CaNiV3O10 (P-1)

The starting structure is that of SrV4O10 (P-1), with the V on one of its sites replaced by Ni, and Sr replaced by Ca.

VASP relaxed the atoms and the lattice in PBE+U, with PBE PAW potentials (O, Ca_pv, V_pv, Ni_pv), a 520 eV cutoff, Gaussian smearing of 0.05 eV, U = 3.25 eV on V d, U = 6.2 eV on Ni d and 4×3×3 k-points along the computed cell's own vectors. r2SCAN was run once at that geometry, with no U, from the same starting spins. The spins are collinear and spin–orbit coupling is left out, so no moment has an orbital part. An atom's moment is the part within a sphere round it, so the atoms' moments needn't add up to the cell's. In a test, such moments on V to Ni lay typically 0.2 to 0.4 μB from measured ordered moments. In a test, a search of spin orders like the one below ended with antiparallel spins for three in four known antiferromagnets, and with parallel ones for seven in eight ferromagnets.

Computing times, on virtual CPUs of a shared Intel Xeon server
Method | k-points | Work | Runs | Total CPU time
PBE+U (VASP) | 4×3×3 | 1 cell of 30 atoms, relaxed | 16 | 34 h
r2SCAN (VASP) | 4×3×3 | 1 cell of 30 atoms, fixed geometry | 1 | 3.1 h
A total includes any relaxation, mostly from another method's geometry, and further runs for band edges, spin states, other properties or references, whose cells and meshes can differ.

The PBE+U formation energy is against the pure elements, each relaxed by the same method but with no U on V or Ni. It includes the fitted corrections of Wang et al. (2021) that the Materials Project uses: −0.687 eV for each O, −1.700 eV for each V and −2.541 eV for each Ni. In a test on known compounds, such values lay typically 0.05 eV per atom from measured enthalpies, and over 0.18 in one case of ten. It doesn't show whether the crystal is stable against other compounds.

The crystal is triclinic (P-1). Its 30-atom cell in fractional coordinates:
a, b, c = 6.192, 7.352, 9.025 Å; α, β, γ = 88.76°, 86.88°, 72.98°
O 0.939 0.024 0.1502
O 0.9252 0.5343 0.1465
O 0.8325 0.538 0.606
O 0.8411 0.0329 0.5958
O 0.8133 0.3043 0.3543
O 0.8243 0.7976 0.3576
O 0.5665 0.1579 0.8729
O 0.5391 0.58 0.849
O 0.5472 0.6082 0.3872
O 0.5404 0.1306 0.3637
O 0.4596 0.8694 0.6363
O 0.4528 0.3918 0.6128
O 0.4609 0.42 0.151
O 0.4335 0.8421 0.1271
O 0.1757 0.2024 0.6424
O 0.1867 0.6957 0.6457
O 0.1589 0.9671 0.4042
O 0.1675 0.462 0.394
O 0.0748 0.4657 0.8535
O 0.061 0.976 0.8498
Ca 0.8068 0.2882 0.9822
Ca 0.1932 0.7118 0.0178
V 0.8793 0.5435 0.3311
V 0.1207 0.4565 0.6689
V 0.892 0.0335 0.3367
V 0.5276 0.6136 0.6646
V 0.4724 0.3864 0.3354
V 0.108 0.9665 0.6633
Ni 0.5278 0.1148 0.6724
Ni 0.4722 0.8852 0.3276

Spin moments in μB, in the same order of atoms:
PBE+U: 0.01 0.00 0.00 0.02 0.00 0.02 0.75 0.00 0.03 0.02 0.02 0.03 0.00 0.75 0.02 0.00 0.02 0.00 0.00 0.01 0.00 0.00 0.01 0.01 0.04 0.05 0.05 0.04 1.80 1.80
r2SCAN: 0.02 0.00 0.00 0.05 0.00 0.04 0.79 0.01 0.06 0.04 0.04 0.06 0.01 0.79 0.04 0.00 0.05 0.00 0.00 0.02 0.00 0.00 0.01 0.01 0.01 0.05 0.05 0.01 1.69 1.69

Property | Method and value
Net spin moment of the 30-atom cell | PBE+U gives 6.00 μB, r2SCAN gives 5.99 μB
Formation energy | PBE+U gives −2.206 eV/atom
Volume | PBE+U gives 13.08 Å³ per atom

In PBE+U the state given has parallel spins, and a gap at the computed k-points. Its spins started with sizes of 3 μB on V and 3 μB on Ni. The crystal was first relaxed from a start with parallel spins, and one other pattern of signs was then tried at that geometry. The first state is the one given. The other had antiparallel spins that cancel, and lay 2 meV per atom of Ni above it. So small a difference leaves the true order open. The relaxation kept the symmetry of the atoms and their starting spins. Any distortions of under 0.02 Å were then averaged out.